Computed properties of CdTi2SiO6 (P-3m1)

CdTi2SiO6 was built from CdMn2SiO6 (P-3m1; itself made from InMnO3 by substitution) by replacing Mn by Ti.

PBEsol: plane-wave DFT (VASP), gave the structure
PET-OMat-S: machine-learned potential, relaxed for itself

Computing times, on virtual CPUs of a shared server
Method | k-points | One run
PBEsol (VASP) | 11×11×3 | 2.6 min on 1 CPU
PET-OMat-S | n/a | under 1 s on 1 CPU
One run is the wall time to compute the 10-atom cell from scratch, at fixed geometry with those k-points, plus any analysis of its bands, orbitals and charges, which differs between methods.

The cell's proportions changed by 23% as it relaxed. A machine-learned potential finds that this structure, once disturbed, distorts and gains at least 235 meV per atom. The density of states is a broadened average over interpolated bands, and can be 20% or more from the value at the Fermi level itself.

data_CdTi2SiO6
_symmetry_space_group_name_H-M 'P-3m1'
_symmetry_Int_Tables_number 164
_cell_length_a 3.262
_cell_length_b 3.262
_cell_length_c 12.288
_cell_angle_alpha 90
_cell_angle_beta 90
_cell_angle_gamma 120
loop_
_atom_site_label
_atom_site_fract_x
_atom_site_fract_y
_atom_site_fract_z
O1 0.6667 0.3333 0.4314
O2 0.6667 0.3333 0.1045
O3 0 0 0.2685
Si1 0 0 0.5
Ti1 0.6667 0.3333 0.2531
Cd1 0 0 0

At 0 K, PET-OMat-S finds it unstable, with imaginary vibration at the zone centre (down to 240i cm⁻¹).

Formation energy (eV/atom): PBEsol gives −2.202
Volume per atom (Å³): PBEsol gives 11.33, PET-OMat-S gives 11.74
Bulk modulus (GPa): PET-OMat-S gives 146
Density of states at E_F (states/eV per atom): PBEsol gives 0.36

It has no band gap in PBEsol, and the states at the Fermi level are mainly Ti d and O p.